Relaxed structures: Ni7Ge

The amount of Co in Ni7Ge was varied, by putting it in place of one Ni atom (site 1 of 3) in cells of 48, 24 and 16 atoms. In each cell the atoms and the lattice relaxed.

Ni7Ge (P-6m2), spin-polarized, relaxed in r2SCAN (our DFT code):
{"group": "P-6m2", "cell": {"a": 4.951, "c": 4.074}, "sites": [["Ge", "1b", 0, 0, 0.5], ["Ni", "1e", "2/3", "1/3", 0], ["Ni", "3j", 0.1698, 0.3396, 0], ["Ni", "3k", 0.5011, 0.0022, 0.5]]}

Ni7Ge (P-6m2), spin-polarized, relaxed in AM05 (VASP):
{"group": "P-6m2", "cell": {"a": 4.933, "c": 4.036}, "sites": [["Ge", "1b", 0, 0, 0.5], ["Ni", "1e", "2/3", "1/3", 0], ["Ni", "3j", 0.169, 0.338, 0], ["Ni", "3k", 0.5012, 0.0023, 0.5]]}

Ni7Ge (P-6m2), spin-polarized, relaxed in SCAN+rVV10 (VASP):
{"group": "P-6m2", "cell": {"a": 4.912, "c": 4.059}, "sites": [["Ge", "1b", 0, 0, 0.5], ["Ni", "1e", "2/3", "1/3", 0], ["Ni", "3j", 0.1698, 0.3397, 0], ["Ni", "3k", 0.5017, 0.0034, 0.5]]}

Ni7Ge (P-6m2), spin-polarized, relaxed in HSE06 (our DFT code) (doubtful):
{"group": "P-6m2", "cell": {"a": 5.138, "c": 4.056}, "sites": [["Ge", "1b", 0, 0, 0.5], ["Ni", "1e", "2/3", "1/3", 0], ["Ni", "3j", 0.1625, 0.3251, 0], ["Ni", "3k", 0.501, 0.0019, 0.5]]}

Co substituting for Ni (site 1 of 3) in Ni7Ge (P-6m2), 2.38% Co, spin-polarized, relaxed in r2SCAN (our DFT code):
{"group": "P-62m", "cell": {"a": 8.58, "c": 8.146}, "sites": [["Co", "1a", 0, 0, 0], ["Ge", "6i", 0, 0.3339, 0.2502], ["Ni", "1b", 0, 0, 0.5], ["Ni", "2c", "1/3", "2/3", 0], ["Ni", "2d", "1/3", "2/3", 0.5], ["Ni", "3f", 0, 0.5033, 0], ["Ni", "3g", 0, 0.5035, 0.5], ["Ni", "6i", 0, 0.8345, 0.2489], ["Ni", "6j", 0.1635, 0.8302, 0], ["Ni", "6k", 0.1639, 0.8307, 0.5], ["Ni", "12l", 0.168, 0.6671, 0.2499]]}

Co substituting for Ni (site 1 of 3) in Ni7Ge (P-6m2), 2.38% Co, spin-polarized, relaxed in PBEsol (our DFT code):
{"group": "P-62m", "cell": {"a": 8.557, "c": 8.084}, "sites": [["Co", "1a", 0, 0, 0], ["Ge", "6i", 0, 0.3338, 0.2502], ["Ni", "1b", 0, 0, 0.5], ["Ni", "2c", "1/3", "2/3", 0], ["Ni", "2d", "1/3", "2/3", 0.5], ["Ni", "3f", 0, 0.5026, 0], ["Ni", "3g", 0, 0.5027, 0.5], ["Ni", "6i", 0, 0.8346, 0.249], ["Ni", "6j", 0.164, 0.8311, 0], ["Ni", "6k", 0.1644, 0.8314, 0.5], ["Ni", "12l", 0.168, 0.6669, 0.2499]]}

Co substituting for Ni (site 1 of 3) in Ni7Ge (P-6m2), 4.76% Co, spin-polarized, relaxed in r2SCAN (our DFT code):
{"group": "R32", "cell": {"a": 8.583, "c": 12.213}, "sites": [["Co", "3a", 0, 0, 0], ["Ge", "9e", 0, 0.3328, 0.5], ["Ni", "6c", 0, 0, 0.3332], ["Ni", "9d", 0, 0.503, 0], ["Ni", "9e", 0, 0.8345, 0.5], ["Ni", "18f", 0.0001, 0.5031, 0.3331], ["Ni", "18f", 0.0008, 0.8351, 0.8341]]}

Co substituting for Ni (site 1 of 3) in Ni7Ge (P-6m2), 4.76% Co, spin-polarized, relaxed in PBEsol (our DFT code):
{"group": "R32", "cell": {"a": 8.561, "c": 12.117}, "sites": [["Co", "3a", 0, 0, 0], ["Ge", "9e", 0, 0.3329, 0.5], ["Ni", "6c", 0, 0, 0.3333], ["Ni", "9d", 0, 0.5023, 0], ["Ni", "9e", 0, 0.8346, 0.5], ["Ni", "18f", 0.0002, 0.5026, 0.6667], ["Ni", "18f", 0.0003, 0.8349, 0.834]]}

Co substituting for Ni (site 1 of 3) in Ni7Ge (P-6m2), 7.14% Co, spin-polarized, relaxed in r2SCAN (our DFT code):
{"group": "P-6m2", "cell": {"a": 4.956, "c": 8.146}, "sites": [["Co", "1a", 0, 0, 0], ["Ge", "2h", "1/3", "2/3", 0.2502], ["Ni", "1b", 0, 0, 0.5], ["Ni", "3j", 0.5036, 0.0072, 0], ["Ni", "3k", 0.5026, 0.0052, 0.5], ["Ni", "6n", 0.3307, 0.1653, 0.2492]]}

Co substituting for Ni (site 1 of 3) in Ni7Ge (P-6m2), 7.14% Co, spin-polarized, relaxed in PBEsol (our DFT code):
{"group": "P-6m2", "cell": {"a": 4.942, "c": 8.078}, "sites": [["Co", "1a", 0, 0, 0], ["Ge", "2h", "1/3", "2/3", 0.2503], ["Ni", "1b", 0, 0, 0.5], ["Ni", "3j", 0.5027, 0.0054, 0], ["Ni", "3k", 0.5021, 0.0041, 0.5], ["Ni", "6n", 0.3307, 0.1654, 0.249]]}

Co substituting for Ni (site 1 of 3) in Ni7Ge (P-6m2), 7.14% Co, spin-polarized, relaxed in AM05 (VASP):
{"group": "P-6m2", "cell": {"a": 4.936, "c": 8.063}, "sites": [["Co", "1a", 0, 0, 0], ["Ge", "2h", "1/3", "2/3", 0.2503], ["Ni", "1b", 0, 0, 0.5], ["Ni", "3j", 0.5026, 0.0052, 0], ["Ni", "3k", 0.502, 0.004, 0.5], ["Ni", "6n", 0.3308, 0.1654, 0.249]]}

Co substituting for Ni (site 1 of 3) in Ni7Ge (P-6m2), 7.14% Co, spin-polarized, relaxed in SCAN+rVV10 (VASP):
{"group": "P-6m2", "cell": {"a": 4.921, "c": 8.105}, "sites": [["Co", "1a", 0, 0, 0], ["Ge", "2h", "1/3", "2/3", 0.2497], ["Ni", "1b", 0, 0, 0.5], ["Ni", "3j", 0.5037, 0.0073, 0], ["Ni", "3k", 0.5028, 0.0056, 0.5], ["Ni", "6n", 0.3297, 0.1649, 0.2493]]}
